ScGe2TaO8 (I-4)

ScGe2TaO8 was derived from ScTi2TaO8 (I-4; itself made from ZrSiO4 by substitution) by replacing Ti by Zr, then replacing Zr by Ge.

Structure relaxed by PBE in the program VASP. Relaxed separately: the machine-learned potential MACE-MPA-0.

Computing times, on virtual CPUs of a shared server
Method | k-points | One run
PBE (VASP) | 6×6×6 | 4.4 min on 1 CPU
MACE-MPA-0 | n/a | under 1 s on 1 CPU
One run is the wall time to compute the 12-atom cell from scratch, at fixed geometry with those k-points, plus any analysis of its bands, orbitals and charges, which differs between methods.

In PBE, the conduction edge lies off the points of symmetry and was only roughly located, which at times puts the electron mass 10% or more off.

Property | PBE | MACE-MPA-0
Band gap (eV) | 3.39 | n/a
Formation energy (eV/atom) | −2.358 | −2.524
Volume per atom (Å³) | 10.31 | 10.34
Bulk modulus (GPa) | n/a | 201
Harmonic-mean electron mass (m_e) | 1.078 | n/a

In PBE the gap is indirect; the valence edge is mainly O p.

At 0 K, MACE-MPA-0 finds no imaginary vibration in a supercell of 48 atoms.

data_ScGe2TaO8
_symmetry_space_group_name_H-M 'I-4'
_symmetry_Int_Tables_number 82
_cell_length_a 4.842
_cell_length_b 4.842
_cell_length_c 10.554
_cell_angle_alpha 90
_cell_angle_beta 90
_cell_angle_gamma 90
loop_
_atom_site_label
_atom_site_fract_x
_atom_site_fract_y
_atom_site_fract_z
O1 0.273 0.3132 0.1727
O2 0.3272 0.2303 0.4141
Sc1 0 0 0.5
Ge1 0 0 0
Ge2 0 0.5 0.25
Ta1 0.5 0 0.25

Sc has 8 O at 2.14 to 2.31 Å; Ta has 8 O at 2.04 to 2.22 Å; Ge has 4 O at 1.80 Å.